Relaxed structures: InAs

The outermost plane of As on both faces of a (110) film of InAs was replaced by N, P or Sb. The film has 10 atoms in its cell. They relaxed, at the in-plane lattice that an earlier step gave it.

A (110) film of InAs, about 11 Å thick, relaxed in PBEsol (VASP):
10
Lattice="6.0982 0 0 0 4.312 0 0 0 21.6405" pbc="T T F"
As 3.131 2.156 6.266
In 1.852 0 7.008
In 4.418 2.156 8.589
As 5.949 0 8.68
In 1.407 0 10.82
As 2.958 2.156 10.82
As 5.949 0 12.961
In 4.418 2.156 13.051
In 1.852 0 14.632
As 3.131 2.156 15.374

A (110) film of InAs, about 11 Å thick, with N for the outermost As, relaxed in PBEsol (VASP):
10
Lattice="6.0982 0 0 0 4.312 0 0 0 22.1334" pbc="T T F"
In 2.162 0 7.444
N 2.815 2.156 7.396
As 5.969 0 8.831
In 4.42 2.156 8.797
In 1.366 0 11.067
As 2.968 2.156 11.067
As 5.969 0 13.303
In 4.42 2.156 13.337
In 2.162 0 14.689
N 2.815 2.156 14.737

A (110) film of InAs, about 11 Å thick, with P for the outermost As, relaxed in PBEsol (VASP):
10
Lattice="6.0982 0 0 0 4.312 0 0 0 22.1334" pbc="T T F"
P 3.087 2.156 6.652
In 1.902 0 7.29
In 4.419 2.156 8.837
As 5.95 0 8.911
In 1.395 0 11.067
As 2.954 2.156 11.067
As 5.95 0 13.222
In 4.419 2.156 13.297
In 1.902 0 14.843
P 3.087 2.156 15.481

A (110) film of InAs, about 11 Å thick, with Sb for the outermost As, relaxed in PBEsol (VASP):
10
Lattice="6.0982 0 0 0 4.312 0 0 0 22.1334" pbc="T T F"
Sb 3.196 2.156 6.264
In 1.748 0 7.19
In 4.424 2.156 8.827
As 5.954 0 8.959
In 1.443 0 11.067
As 2.979 2.156 11.067
As 5.954 0 13.175
In 4.424 2.156 13.307
In 1.748 0 14.944
Sb 3.196 2.156 15.869
